Relaxed structures: HfSn2S2Se4

Sheets with different numbers of (001) layers were taken from layered HfSn2S2Se4, stacked as in the bulk. Indices refer to the conventional cell of the ordered crystal (C2/m). Each sheet stands free in vacuum, and its atoms and in-plane lattice relaxed.

HfSn2S2Se4 (C2/m), relaxed in rVV10 (our DFT code):
{"group": "C2/m", "cell": {"a": 20.038, "b": 3.815, "c": 6.093, "beta": 90.91}, "sites": [["Hf", "2a", 0, 0, 0], ["S", "4i", 0.2228, 0, 0.2426], ["Se", "4i", 0.0543, 0.5, 0.2632], ["Se", "4i", 0.1104, 0, 0.7372], ["Sn", "4i", 0.1686, 0.5, 0.0009]]}

HfSn2S2Se4 (C2/m), relaxed in r2SCAN+D3(BJ) (our DFT code):
{"group": "C2/m", "cell": {"a": 19.571, "b": 3.742, "c": 6.196, "beta": 90.48}, "sites": [["Hf", "2a", 0, 0, 0], ["S", "4i", 0.2221, 0, 0.2321], ["Se", "4i", 0.0552, 0.5, 0.2547], ["Se", "4i", 0.1118, 0, 0.7452], ["Sn", "4i", 0.1684, 0.5, 0]]}

A sheet of HfSn2S2Se4 (C2/m), 1 layer, relaxed in HSE06+D3 (VASP):
9
Lattice="9.9291 -0.0083 0 -0.6981 3.6656 0 0 0 16.2084" pbc="T T F"
Se 2.147 0.409 6.507
Se 8.527 1.624 6.533
S 5.005 2.852 6.691
Hf 0 0 8.104
Sn 6.359 1.211 8.125
Sn 2.872 2.446 8.083
S 4.226 0.805 9.517
Se 0.704 2.033 9.675
Se 7.084 3.248 9.701

A sheet of HfSn2S2Se4 (C2/m), 1 layer, relaxed in rVV10 (our DFT code):
9
Lattice="10.1376 -0.0076 0 -0.7124 3.7408 0 0 0 16.2084" pbc="T T F"
Se 2.172 0.414 6.468
Se 8.726 1.662 6.503
S 5.109 2.911 6.648
Hf 0 0 8.104
Sn 6.495 1.237 8.125
Sn 2.93 2.496 8.083
S 4.316 0.822 9.56
Se 0.699 2.071 9.706
Se 7.253 3.32 9.74

A sheet of HfSn2S2Se4 (C2/m), 1 layer, relaxed in r2SCAN+D3(BJ) (our DFT code):
9
Lattice="9.9584 -0.0101 0 -0.7008 3.6799 0 0 0 16.2084" pbc="T T F"
Se 2.151 0.41 6.502
Se 8.549 1.628 6.532
S 5.016 2.862 6.679
Hf 0 0 8.104
Sn 6.377 1.214 8.126
Sn 2.881 2.455 8.083
S 4.241 0.808 9.529
Se 0.709 2.042 9.676
Se 7.106 3.26 9.707

A sheet of HfSn2S2Se4 (C2/m), 2 layers, relaxed in HSE06+D3 (VASP):
18
Lattice="9.928 -0.0074 0 -0.6977 3.6635 0 0 0 22.3085" pbc="T T F"
Se 2.131 0.406 6.377
Se 8.502 1.619 6.388
S 4.982 2.847 6.559
Sn 6.337 1.207 7.992
Sn 2.853 2.441 7.954
Hf 9.204 3.651 7.958
S 4.207 0.801 9.39
Se 0.676 2.027 9.531
Se 7.064 3.244 9.561
Se 2.077 0.395 12.748
Se 8.465 1.612 12.778
S 4.934 2.838 12.919
Sn 2.803 2.432 14.316
Sn 6.288 1.198 14.354
Hf 9.168 3.644 14.35
S 4.159 0.792 15.75
Se 0.639 2.02 15.921
Se 7.01 3.233 15.932

A sheet of HfSn2S2Se4 (C2/m), 2 layers, relaxed in rVV10 (our DFT code):
18
Lattice="10.1634 -0.0043 0 -0.713 3.7439 0 0 0 22.3085" pbc="T T F"
Se 2.192 0.417 6.477
Se 8.719 1.661 6.459
S 5.095 2.91 6.669
Hf 9.426 3.735 8.029
Sn 6.486 1.235 8.141
Sn 2.92 2.496 8.12
S 4.315 0.822 9.598
Se 0.655 2.065 9.667
Se 7.277 3.326 9.718
Se 2.082 0.397 12.591
Se 8.704 1.658 12.641
S 5.044 2.9 12.711
Sn 6.439 1.226 14.189
Sn 2.873 2.487 14.167
Hf 9.383 3.727 14.28
S 4.264 0.812 15.64
Se 0.64 2.062 15.85
Se 7.167 3.305 15.832

A sheet of HfSn2S2Se4 (C2/m), 2 layers, relaxed in r2SCAN+D3(BJ) (our DFT code):
18
Lattice="9.9619 -0.0086 0 -0.7005 3.6782 0 0 0 22.3085" pbc="T T F"
Se 2.144 0.408 6.461
Se 8.532 1.625 6.463
S 4.994 2.857 6.629
Sn 2.867 2.452 8.047
Hf 9.236 3.665 8.035
Sn 6.361 1.211 8.069
S 4.232 0.806 9.492
Se 0.678 2.035 9.613
Se 7.092 3.256 9.643
Se 2.08 0.396 12.666
Se 8.494 1.618 12.695
S 4.94 2.847 12.816
Sn 2.811 2.441 14.239
Sn 6.305 1.201 14.261
Hf 9.197 3.657 14.274
S 4.178 0.796 15.679
Se 0.64 2.028 15.846
Se 7.028 3.244 15.848
